Relaxed structures: Pt7Pd

In Pt7Pd, one Pt atom in 28 (next to 12 Pt) was replaced by Al, Ag or Au. All runs used one cell of 32 atoms, in which the atoms and the lattice relaxed.

Pt7Pd (Fm-3m), relaxed in r2SCAN+SOC:
{"group": "Fm-3m", "cell": {"a": 7.87}, "sites": [["Pd", "4a", 0, 0, 0], ["Pt", "4b", 0, 0, 0.5], ["Pt", "24d", 0, 0.25, 0.25]]}

Pt7Pd (Fm-3m), relaxed in HSE06:
{"group": "Fm-3m", "cell": {"a": 7.841}, "sites": [["Pd", "4a", 0, 0, 0], ["Pt", "4b", 0, 0, 0.5], ["Pt", "24d", 0, 0.25, 0.25]]}

Al substituting for Pt (next to 12 Pt) in Pt7Pd (Fm-3m), 1 in 28, relaxed in r2SCAN:
{"group": "Pm-3m", "cell": {"a": 7.856}, "sites": [["Al", "1b", 0.5, 0.5, 0.5], ["Pd", "1a", 0, 0, 0], ["Pd", "3c", 0, 0.5, 0.5], ["Pt", "3d", 0, 0, 0.5], ["Pt", "12i", 0, 0.2516, 0.2516], ["Pt", "12j", 0.2544, 0.2544, 0.5]]}

Al substituting for Pt (next to 12 Pt) in Pt7Pd (Fm-3m), 1 in 28, relaxed in PBEsol:
{"group": "Pm-3m", "cell": {"a": 7.811}, "sites": [["Al", "1b", 0.5, 0.5, 0.5], ["Pd", "1a", 0, 0, 0], ["Pd", "3c", 0, 0.5, 0.5], ["Pt", "3d", 0, 0, 0.5], ["Pt", "12i", 0, 0.2514, 0.2514], ["Pt", "12j", 0.2538, 0.2538, 0.5]]}

Al substituting for Pt (next to 12 Pt) in Pt7Pd (Fm-3m), 1 in 28, relaxed in r2SCAN+SOC:
{"group": "Pm-3m", "cell": {"a": 7.857}, "sites": [["Al", "1b", 0.5, 0.5, 0.5], ["Pd", "1a", 0, 0, 0], ["Pd", "3c", 0, 0.5, 0.5], ["Pt", "3d", 0, 0, 0.5], ["Pt", "12i", 0, 0.2515, 0.2515], ["Pt", "12j", 0.2539, 0.2539, 0.5]]}

Al substituting for Pt (next to 12 Pt) in Pt7Pd (Fm-3m), 1 in 28, relaxed in HSE06:
{"group": "Pm-3m", "cell": {"a": 7.83}, "sites": [["Al", "1b", 0.5, 0.5, 0.5], ["Pd", "1a", 0, 0, 0], ["Pd", "3c", 0, 0.5, 0.5], ["Pt", "3d", 0, 0, 0.5], ["Pt", "12i", 0, 0.2524, 0.2524], ["Pt", "12j", 0.2553, 0.2553, 0.5]]}

Ag substituting for Pt (next to 12 Pt) in Pt7Pd (Fm-3m), 1 in 28, relaxed in r2SCAN:
{"group": "Pm-3m", "cell": {"a": 7.876}, "sites": [["Ag", "1b", 0.5, 0.5, 0.5], ["Pd", "1a", 0, 0, 0], ["Pd", "3c", 0, 0.5, 0.5], ["Pt", "3d", 0, 0, 0.5], ["Pt", "12i", 0, 0.2505, 0.2505], ["Pt", "12j", 0.2494, 0.2494, 0.5]]}

Ag substituting for Pt (next to 12 Pt) in Pt7Pd (Fm-3m), 1 in 28, relaxed in PBEsol:
{"group": "Pm-3m", "cell": {"a": 7.827}, "sites": [["Ag", "1b", 0.5, 0.5, 0.5], ["Pd", "1a", 0, 0, 0], ["Pd", "3c", 0, 0.5, 0.5], ["Pt", "3d", 0, 0, 0.5], ["Pt", "12i", 0, 0.2503, 0.2503], ["Pt", "12j", 0.2494, 0.2494, 0.5]]}

Ag substituting for Pt (next to 12 Pt) in Pt7Pd (Fm-3m), 1 in 28, relaxed in r2SCAN+SOC:
{"group": "Pm-3m", "cell": {"a": 7.878}, "sites": [["Ag", "1b", 0.5, 0.5, 0.5], ["Pd", "1a", 0, 0, 0], ["Pd", "3c", 0, 0.5, 0.5], ["Pt", "3d", 0, 0, 0.5], ["Pt", "12i", 0, 0.2504, 0.2504], ["Pt", "12j", 0.2491, 0.2491, 0.5]]}

Ag substituting for Pt (next to 12 Pt) in Pt7Pd (Fm-3m), 1 in 28, relaxed in HSE06:
{"group": "Pm-3m", "cell": {"a": 7.851}, "sites": [["Ag", "1b", 0.5, 0.5, 0.5], ["Pd", "1a", 0, 0, 0], ["Pd", "3c", 0, 0.5, 0.5], ["Pt", "3d", 0, 0, 0.5], ["Pt", "12i", 0, 0.2514, 0.2514], ["Pt", "12j", 0.2505, 0.2505, 0.5]]}

Au substituting for Pt (next to 12 Pt) in Pt7Pd (Fm-3m), 1 in 28, relaxed in r2SCAN:
{"group": "Pm-3m", "cell": {"a": 7.879}, "sites": [["Au", "1b", 0.5, 0.5, 0.5], ["Pd", "1a", 0, 0, 0], ["Pd", "3c", 0, 0.5, 0.5], ["Pt", "3d", 0, 0, 0.5], ["Pt", "12i", 0, 0.25, 0.25], ["Pt", "12j", 0.2484, 0.2484, 0.5]]}

Au substituting for Pt (next to 12 Pt) in Pt7Pd (Fm-3m), 1 in 28, relaxed in PBEsol:
{"group": "Pm-3m", "cell": {"a": 7.831}, "sites": [["Au", "1b", 0.5, 0.5, 0.5], ["Pd", "1a", 0, 0, 0], ["Pd", "3c", 0, 0.5, 0.5], ["Pt", "3d", 0, 0, 0.5], ["Pt", "12i", 0, 0.25, 0.25], ["Pt", "12j", 0.2485, 0.2485, 0.5]]}

Au substituting for Pt (next to 12 Pt) in Pt7Pd (Fm-3m), 1 in 28, relaxed in r2SCAN+SOC:
{"group": "Pm-3m", "cell": {"a": 7.881}, "sites": [["Au", "1b", 0.5, 0.5, 0.5], ["Pd", "1a", 0, 0, 0], ["Pd", "3c", 0, 0.5, 0.5], ["Pt", "3d", 0, 0, 0.5], ["Pt", "12i", 0, 0.25, 0.25], ["Pt", "12j", 0.2483, 0.2483, 0.5]]}

Au substituting for Pt (next to 12 Pt) in Pt7Pd (Fm-3m), 1 in 28, relaxed in HSE06:
{"group": "Pm-3m", "cell": {"a": 7.854}, "sites": [["Au", "1b", 0.5, 0.5, 0.5], ["Pd", "1a", 0, 0, 0], ["Pd", "3c", 0, 0.5, 0.5], ["Pt", "3d", 0, 0, 0.5], ["Pt", "12i", 0, 0.2501, 0.2501], ["Pt", "12j", 0.2482, 0.2482, 0.5]]}
